Relaxed structures: ZnO2

In ZnO2, one Zn atom in 8 was replaced by Nb or Ir. All runs used one cell of 24 atoms, in which the atoms and the lattice relaxed.

ZnO2 (Pa-3), relaxed in r2SCANh:
{"group": "Pa-3", "cell": {"a": 4.859}, "sites": [["O", "8c", 0.0871, 0.5871, 0.9129], ["Zn", "4a", 0, 0, 0]]}

Nb substituting for Zn in ZnO2 (Pa-3), 1 in 8, spin-polarized, relaxed in r2SCAN:
24
Lattice="4.9441 -0.1124 4.8114 -0.1485 5.0375 4.8468 -4.9745 0.1587 4.8397" pbc="T T T"
Zn -2.396 0.095 2.402
Zn -0.085 2.409 2.359
O -0.632 0.628 3.037
O 1.944 0.369 4.427
O -3.135 0.827 4.358
O 0.281 2.88 4.412
O -0.561 2.101 5.31
O 0.337 4.502 6.423
O 1.928 2.017 6.801
O -3 2.218 6.831
Zn -2.633 0.151 7.095
Zn -0.105 2.694 7.227
O 2.768 2.892 7.599
O -2.179 3.075 7.714
O -0.823 0.816 7.805
O 0.349 2.996 9.243
Zn -2.497 2.57 9.67
Zn 2.375 2.551 9.657
Zn -0.206 5.04 9.706
O -0.393 1.986 10.02
O 2.81 4.603 10.003
O -1.839 4.309 10.422
O 0.487 4.386 12.115
Nb 0.019 5.014 14.109

Nb substituting for Zn in ZnO2 (Pa-3), 1 in 8, spin-polarized, relaxed in PBEsol (doubtful):
24
Lattice="4.8672 -0.1727 4.7502 -0.3016 5.078 4.8827 -5.0425 0.2589 4.9279" pbc="T T T"
O -0.658 0.677 2.986
O -3.24 0.969 4.448
O 1.834 0.42 4.54
O 0.131 2.915 4.469
O -0.715 2.147 5.357
O 0.208 4.518 6.443
Zn -2.657 0.193 6.917
O 1.765 2.03 6.878
O -3.111 2.32 6.875
Zn -5.18 2.722 7.299
Zn -0.27 2.702 7.26
Zn -2.718 5.182 7.419
O 2.574 2.882 7.627
O -2.314 3.109 7.743
O -1.122 0.906 7.91
O 0.163 3.037 9.256
Zn -2.658 2.623 9.739
Zn 2.173 2.618 9.663
Zn -0.452 5.1 9.691
O -0.514 2.039 10.055
O 2.549 4.648 10.055
O -1.98 4.281 10.437
O 0.342 4.378 12.266
Nb -0.324 5.114 14.066

Nb substituting for Zn in ZnO2 (Pa-3), 1 in 8, spin-polarized, relaxed in r2SCAN+rVV10:
24
Lattice="4.9284 -0.0965 4.7724 -0.14 5.022 4.8157 -4.9648 0.1516 4.8071" pbc="T T T"
Zn -0.085 2.387 2.346
Zn -2.38 0.095 2.391
O -0.618 0.613 3.053
O -3.122 0.808 4.314
O 1.942 0.368 4.387
O 0.292 2.871 4.37
O -0.547 2.095 5.273
O 0.331 4.499 6.373
O 1.925 2.017 6.747
O -2.998 2.212 6.778
Zn -2.654 0.152 7.067
Zn -0.102 2.704 7.182
O 2.771 2.898 7.548
O -0.829 0.826 7.733
O -2.177 3.072 7.658
O 0.347 2.999 9.182
Zn 2.375 2.548 9.578
Zn -2.496 2.559 9.6
Zn -0.174 5.024 9.721
O -0.401 1.984 9.948
O 2.827 4.6 9.93
O -1.866 4.316 10.341
O 0.475 4.391 11.961
Nb 0.018 5.002 13.998

Nb substituting for Zn in ZnO2 (Pa-3), 1 in 8, spin-polarized, relaxed in r2SCANh:
24
Lattice="4.9416 -0.0721 4.7689 -0.1216 5.018 4.8182 -4.9846 0.1317 4.8106" pbc="T T T"
Zn 2.308 -0.005 2.29
Zn -2.399 0.093 2.385
Zn -0.081 2.385 2.352
O -0.625 0.61 3.071
O -3.138 0.768 4.309
O 1.964 0.372 4.388
O 0.292 2.87 4.369
O -0.526 2.095 5.272
O 0.343 4.51 6.369
O 1.953 2.041 6.738
O -3.001 2.199 6.782
Zn -0.093 2.705 7.18
O 2.788 2.916 7.569
O -0.82 0.805 7.741
O -2.187 3.057 7.653
O 0.343 2.998 9.185
Zn -2.493 2.532 9.598
Zn 2.387 2.546 9.569
Zn -0.121 5.024 9.758
O -0.405 1.999 9.948
O 2.857 4.615 9.933
O -1.889 4.359 10.294
O 0.467 4.405 11.929
Nb 0.035 4.995 14.02

Nb substituting for Zn in ZnO2 (Pa-3), 1 in 8, spin-polarized, relaxed in HSE06:
24
Lattice="4.9691 -0.0766 4.8157 -0.1136 5.0367 4.8519 -4.9995 0.1241 4.8442" pbc="T T T"
Zn 2.331 -0.005 2.308
Zn -2.42 0.088 2.396
Zn -0.076 2.407 2.369
O -0.629 0.612 3.05
O 1.986 0.366 4.436
O -3.153 0.758 4.364
O 0.284 2.886 4.419
O -0.52 2.104 5.307
O 0.355 4.524 6.42
O 1.978 2.051 6.796
O -2.994 2.202 6.843
Zn -0.082 2.696 7.229
O 2.804 2.916 7.622
O -2.189 3.048 7.709
O -0.802 0.788 7.825
O 0.356 2.99 9.26
Zn 2.409 2.546 9.648
Zn -2.487 2.53 9.674
Zn -0.117 5.045 9.747
O -0.385 2.006 10.023
O 2.869 4.628 10.009
O -1.86 4.372 10.369
O 0.488 4.408 12.105
Nb 0.059 5.006 14.142

Ir substituting for Zn in ZnO2 (Pa-3), 1 in 8, spin-polarized, relaxed in r2SCAN:
{"group": "R-3", "cell": {"a": 6.911, "c": 16.926}, "sites": [["Ir", "3a", 0, 0, 0], ["O", "6c", 0, 0, 0.2065], ["O", "6c", 0, 0, 0.2941], ["O", "18f", 0.0339, 0.7646, 0.5673], ["O", "18f", 0.0434, 0.7839, 0.0658], ["Zn", "3b", 0, 0, 0.5], ["Zn", "9d", 0, 0.5, 0.5], ["Zn", "9e", 0, 0.5, 0]]}

Ir substituting for Zn in ZnO2 (Pa-3), 1 in 8, spin-polarized, relaxed in PBEsol:
{"group": "R-3", "cell": {"a": 6.899, "c": 16.911}, "sites": [["Ir", "3a", 0, 0, 0], ["O", "6c", 0, 0, 0.2068], ["O", "6c", 0, 0, 0.2941], ["O", "18f", 0.0329, 0.7636, 0.5671], ["O", "18f", 0.0429, 0.7852, 0.0654], ["Zn", "3b", 0, 0, 0.5], ["Zn", "9d", 0, 0.5, 0.5], ["Zn", "9e", 0, 0.5, 0]]}

Ir substituting for Zn in ZnO2 (Pa-3), 1 in 8, spin-polarized, relaxed in r2SCAN+rVV10:
{"group": "R-3", "cell": {"a": 6.887, "c": 16.87}, "sites": [["Ir", "3a", 0, 0, 0], ["O", "6c", 0, 0, 0.2063], ["O", "6c", 0, 0, 0.2942], ["O", "18f", 0.0335, 0.7646, 0.5673], ["O", "18f", 0.043, 0.7833, 0.0659], ["Zn", "3b", 0, 0, 0.5], ["Zn", "9d", 0, 0.5, 0.5], ["Zn", "9e", 0, 0.5, 0]]}
